Relaxed structures: Nb2AsP

One point defect at a time was put into strained Nb2AsP: As vacancy; P-on-As antisite; Nb vacancy (next to 4 As and 2 P). The perfect cell has 36 atoms. Its lattice was held, and the atoms relaxed.

Nb2AsP (Imm2), under +2% of biaxial strain in the (001) plane ({001} on the underlying tetragonal axes), relaxed in PBE:
{"group": "Imm2", "cell": {"a": 3.453, "b": 3.501, "c": 11.395}, "sites": [["As", "2b", 0, 0.5, 0.3317], ["Nb", "2a", 0, 0, 0.5054], ["Nb", "2b", 0, 0.5, 0.7465], ["P", "2a", 0, 0, 0.0817]]}

A neutral As vacancy in Nb2AsP (Imm2), under +2% of biaxial strain in the (001) plane ({001} on the underlying tetragonal axes), 36-atom cell, relaxed in PBE:
{"group": "Imm2", "cell": {"a": 10.359, "b": 10.504, "c": 11.395}, "sites": [["As", "4c", 0.1705, 0.5, 0.4982], ["As", "4d", 0, 0.3321, 0.9986], ["As", "8e", 0.167, 0.1669, 0.498], ["Nb", "2a", 0, 0, 0.4135], ["Nb", "2b", 0, 0.5, 0.1712], ["Nb", "4c", 0.166, 0, 0.6724], ["Nb", "4c", 0.1669, 0.5, 0.9126], ["Nb", "4d", 0, 0.1683, 0.1719], ["Nb", "4d", 0, 0.3344, 0.4129], ["Nb", "8e", 0.1666, 0.3334, 0.6724], ["Nb", "8e", 0.1668, 0.1673, 0.9136], ["P", "2b", 0, 0.5, 0.7481], ["P", "4c", 0.162, 0, 0.2442], ["P", "4d", 0, 0.1648, 0.7508], ["P", "8e", 0.1675, 0.3324, 0.2492]]}

A neutral P-on-As antisite in Nb2AsP (Imm2), under +2% of biaxial strain in the (001) plane ({001} on the underlying tetragonal axes), 36-atom cell, relaxed in PBE:
{"group": "Imm2", "cell": {"a": 10.359, "b": 10.504, "c": 11.395}, "sites": [["As", "4c", 0.1662, 0.5, 0.4991], ["As", "4d", 0, 0.3331, 0.9986], ["As", "8e", 0.1676, 0.1673, 0.4978], ["Nb", "2a", 0, 0, 0.4128], ["Nb", "2b", 0, 0.5, 0.1723], ["Nb", "4c", 0.1665, 0.5, 0.9131], ["Nb", "4c", 0.1672, 0, 0.6717], ["Nb", "4d", 0, 0.1634, 0.1695], ["Nb", "4d", 0, 0.3333, 0.413], ["Nb", "8e", 0.1639, 0.1632, 0.9145], ["Nb", "8e", 0.1664, 0.3329, 0.6722], ["P", "2a", 0, 0, 0.9989], ["P", "2b", 0, 0.5, 0.7485], ["P", "4c", 0.1672, 0, 0.2479], ["P", "4d", 0, 0.1657, 0.748], ["P", "8e", 0.1669, 0.3329, 0.2487]]}

A neutral Nb vacancy (next to 4 As and 2 P) in Nb2AsP (Imm2), under +2% of biaxial strain in the (001) plane ({001} on the underlying tetragonal axes), 36-atom cell, relaxed in PBE:
{"group": "Imm2", "cell": {"a": 10.359, "b": 10.504, "c": 11.395}, "sites": [["As", "2a", 0, 0, 0.6655], ["As", "4c", 0.1678, 0.5, 0.1661], ["As", "4d", 0, 0.3311, 0.6677], ["As", "8e", 0.1619, 0.1649, 0.1609], ["Nb", "2b", 0, 0.5, 0.839], ["Nb", "4c", 0.1647, 0.5, 0.5811], ["Nb", "4c", 0.1722, 0, 0.3361], ["Nb", "4d", 0, 0.1626, 0.8417], ["Nb", "4d", 0, 0.3359, 0.0809], ["Nb", "8e", 0.1664, 0.1668, 0.5799], ["Nb", "8e", 0.167, 0.3332, 0.3375], ["P", "2b", 0, 0.5, 0.4152], ["P", "4c", 0.1719, 0, 0.9199], ["P", "4d", 0, 0.1636, 0.4131], ["P", "8e", 0.1655, 0.3319, 0.9153]]}
